Sc2Hf2Zr (R-3m)

The starting structure is a calculated one from the Alexandria database (agm005822867).

Structure relaxed by r2SCAN in our DFT code. Also run on that structure: the hybrid HSE06 (our DFT code). Relaxed separately: PBEsol (our DFT code) and the machine-learned potential MACE-MPA-0.

Computing times, on virtual CPUs of a shared Intel Xeon server
Method | k-points | One run
r2SCAN (our DFT code) | 13×13×13 | 2.7 min on 4 CPUs
r2SCAN (VASP) | 13×13×13 | not given
PBEsol (our DFT code) | 13×13×13 | 53 s on 6 CPUs
HSE06 (our DFT code) | 12×12×12 | 3.2 min on 16 CPUs
HISS (our DFT code) | 12×12×12 | 2.6 min on 16 CPUs
MACE-MPA-0 | n/a | under 1 s on 1 CPU
One run is the wall time to compute the 5-atom cell from scratch, at fixed geometry with those k-points, plus any analysis of its bands, orbitals and charges, which differs between methods.

HSE06 tends to make a metal's bands too wide and its moments too large, so a GGA is often nearer to measurement. The density of states is a broadened average over interpolated bands, and can be 20% or more from the value at the Fermi level itself.

The crystal is trigonal (R-3m). Its primitive cell in fractional coordinates:
a, b, c = 3.2, 3.2, 13.312 Å; α, β, γ = 83.1°, 96.9°, 120°
Sc 0.5996 0.4004 0.7987
Sc 0.4004 0.5996 0.2013
Zr 0 0 0
Hf 0.8022 0.1978 0.4065
Hf 0.1978 0.8022 0.5935

At 0 K, MACE-MPA-0 finds no imaginary vibration in a supercell of 80 atoms. In r2SCAN it is unstable against its elements.

Method | Formation energy (eV/atom) | Volume per atom (Å³) | Bulk modulus (GPa) | Density of states at E_F (states/eV per atom)
r2SCAN | 0.070 | 23.38 | n/a | 1.46
HSE06 | n/a | n/a | n/a | 1.16
PBEsol | 0.050 | 22.25 | n/a | 1.48
MACE-MPA-0 | 0.056 | 23.21 | 61 | n/a

It has no band gap in r2SCAN, and the states at the Fermi level are mainly Sc d and Hf d. It has none in HSE06 or HISS either.